Crystal record: Ca2ZnSn (P4/mmm)

The starting structure is a calculated one from the Alexandria database (agm001199486).

Method
Structure relaxed by r2SCAN in our DFT code. Relaxed separately: the hybrid HSE06 (our DFT code), PBEsol (our DFT code) and the machine-learned potential PET-OMat-S.

Computing times, on virtual CPUs of a shared AMD EPYC server
Method | k-points | One run
r2SCAN (our DFT code) | 8×8×11 | 48 s on 1 CPU
r2SCAN (GPAW) | 8×8×11 | not given
PBEsol (our DFT code) | 8×8×11 | 31 s on 1 CPU
OFR2 (VASP) | 8×8×11 | not given
r2SCAN (our DFT code, second run) | 8×8×11 | 21 s on 1 CPU
HSE06 (our DFT code) | 7×7×9 | 28 s on 4 CPUs
HSE12s (our DFT code) | 7×7×9 | 37 s on 4 CPUs
PET-OMat-S | n/a | under 1 s on 1 CPU
One run is the wall time to compute the 4-atom cell from scratch, at fixed geometry with those k-points, plus any analysis of its bands, orbitals and charges, which differs between methods.

The Fermi velocity is from interpolated bands, which at times puts it 10 to 20% too low. HSE06 tends to make a metal's bands too wide and its moments too large, so a GGA is often nearer to measurement. The density of states is a broadened average over interpolated bands, and can be 20% or more from the value at the Fermi level itself.

Properties
Property | r2SCAN | HSE06 | PBEsol | PET-OMat-S
Formation energy (eV/atom) | −0.506 | −0.461 | −0.485 | −0.469
Volume per atom (Å³) | 26.46 | 27.06 | 25.54 | 26.97
Bulk modulus (GPa) | n/a | 36 | 40 | 34
Density of states at E_F (states/eV per atom) | 0.34 | 0.35 | 0.38 | n/a
Shear modulus (GPa) | n/a | 23 | 24 | 25
Debye temperature from elasticity (K) | n/a | 263 | 266 | 272
Highest phonon at Γ (cm⁻¹) | n/a | 205 | 212 | 195
Mean Fermi velocity (10⁵ m/s) | 7.7 | 7.7 | 7.1 | n/a

It has no band gap in r2SCAN. It has none in HSE06 or HSE12s either.

Stability
At 0 K, PBEsol finds no imaginary vibration at the zone centre, though PET-OMat-S finds it unstable, with imaginary vibration in a supercell of 64 atoms (down to 25i cm⁻¹).

Structure
Tetragonal, P4/mmm (No. 123), with a = 5.232 Å, c = 3.867 Å
Ca 2e (0, 1/2, 1/2)
Zn 1a (0, 0, 0)
Sn 1c (1/2, 1/2, 0)